BaSr2Hf3O9 (Cmmm)

This crystal was modelled from BaSr2Ti3O9 (Cmmm; itself made from SrTiO3 by substitution) by replacing Ti by Hf.

How was it computed?
VASP relaxed the cell in PBE, with PBE PAW potentials (O, Sr_sv, Ba_sv, Hf_pv), a 520 eV cutoff, Gaussian smearing of 0.02 eV. A copy was also relaxed with the machine-learned potential MACE-MPA-0.

Computing times, on virtual CPUs of a shared server
Method | k-points | One run
PBE (VASP) | 5×5×6 | 3.2 min on 4 CPUs
MACE-MPA-0 | n/a | under 1 s on 1 CPU
One run is the wall time to compute the 15-atom cell from scratch, at fixed geometry with those k-points, plus any analysis of its bands, orbitals and charges, which differs between methods.

A machine-learned potential finds that this structure, once disturbed, distorts and gains at least 6 meV per atom.

Where are the atoms?
data_BaSr2Hf3O9
_symmetry_space_group_name_H-M 'Cmmm'
_symmetry_Int_Tables_number 65
_cell_length_a 5.886
_cell_length_b 17.636
_cell_length_c 4.159
_cell_angle_alpha 90
_cell_angle_beta 90
_cell_angle_gamma 90
loop_
_atom_site_label
_atom_site_fract_x
_atom_site_fract_y
_atom_site_fract_z
O1 0.2528 0.0847 0.5
O2 0 0.5 0
O3 0 0.1701 0
O4 0.25 0.25 0.5
Hf1 0 0.5 0.5
Hf2 0 0.1677 0.5
Sr1 0 0.3322 0
Ba1 0 0 0

What is known of its stability?
At 0 K, MACE-MPA-0 finds it unstable, with imaginary vibration at the zone centre (down to 69i cm⁻¹).

What does the calculation predict?
Property | Method and value
Band gap (eV) | PBE gives 3.66
Formation energy (eV/atom) | PBE gives −3.377, MACE-MPA-0 gives −3.523
Volume per atom (Å³) | PBE gives 14.39, MACE-MPA-0 gives 14.42
Bulk modulus (GPa) | MACE-MPA-0 gives 162
Harmonic-mean electron mass (m_e) | PBE gives 0.482

In PBE the gap is indirect; the valence edge is mainly O p; the conduction edge is mainly Hf d.